Orthorhombic Ti2MnB2 from first principles

This crystal was derived from Ti2CuB2 (Cmmm) by replacing Cu by Ag, then replacing Ag by Mn.

How was it computed?
The geometry is from r2SCAN (our DFT code, 500 eV cutoff) under symmetry constraints. Values from the hybrid HSE06 (our DFT code) and PBEsol (our DFT code) follow a separate relaxation.

Computing times, on virtual CPUs of a shared Intel Xeon server
Method | k-points | One run
r2SCAN (our DFT code) | 13×13×11 | 3.4 min on 1 CPU
PBEsol (our DFT code) | 13×13×11 | 83 s on 1 CPU
TM (VASP) | 13×13×11 | not given
r2SCAN (our DFT code, second run) | 13×13×11 | 91 s on 1 CPU
HSE06 (our DFT code) | 11×11×9 | 83 s on 6 CPUs
RPA@r2SCAN (VASP) | n/a | not given
One run is the wall time to compute the 5-atom cell from scratch, at fixed geometry with those k-points, plus any analysis of its bands, orbitals and charges, which differs between methods. The RPA's time for a cell covers about twenty starts of its program, on the primitive cell and several k-meshes, which count as one run.

The properties listed below are for a state with no moment on Mn. The formation energy's elemental references include antiferromagnetic fcc Mn. HSE06 tends to make a metal's bands too wide and its moments too large, so a GGA is often nearer to measurement. The density of states is a broadened average over interpolated bands, and can be 20% or more from the value at the Fermi level itself.

What does the calculation predict?
Property | r2SCAN | HSE06 | PBEsol
Formation energy (eV/atom) | −0.717 | −0.519 | −0.787
Volume per atom (Å³) | 10.42 | 10.32 | 10.22
Bulk modulus (GPa) | n/a | n/a | 237
Density of states at E_F (states/eV per atom) | 0.40 | 0.18 | 0.49
Shear modulus (GPa) | n/a | n/a | 150
Debye temperature from elasticity (K) | n/a | n/a | 787

It has no band gap in r2SCAN, and the states at the Fermi level are mainly Mn d and Ti d. It has none in HSE06 either.

What is known of its stability?
At 0 K, r2SCAN finds no imaginary vibration at the zone centre. The RPA's numerical error is about 5 meV per atom in a crystal with a clear gap and 15 in one without, or at times three times that, so it doesn't resolve smaller differences. Its formation energies count from magnetic elements whose own energies can be 0.1 to 0.2 eV per atom off. In RPA@r2SCAN (VASP), at the r2SCAN geometry, this crystal's formation energy from the elements is −0.741 eV/atom.

Where are the atoms?
The crystal is orthorhombic (Cmmm). Its primitive cell in JSON:
{"lattice_angstrom": [[1.5109, -5.5168, 0.0], [1.5109, 5.5168, 0.0], [0.0, 0.0, 3.1249]], "species": ["B", "B", "Ti", "Ti", "Mn"], "fractional": [[0.7076, 0.2924, 0.5], [0.2924, 0.7076, 0.5], [0.8694, 0.1306, 0.0], [0.1306, 0.8694, 0.0], [0.5, 0.5, 0.5]]}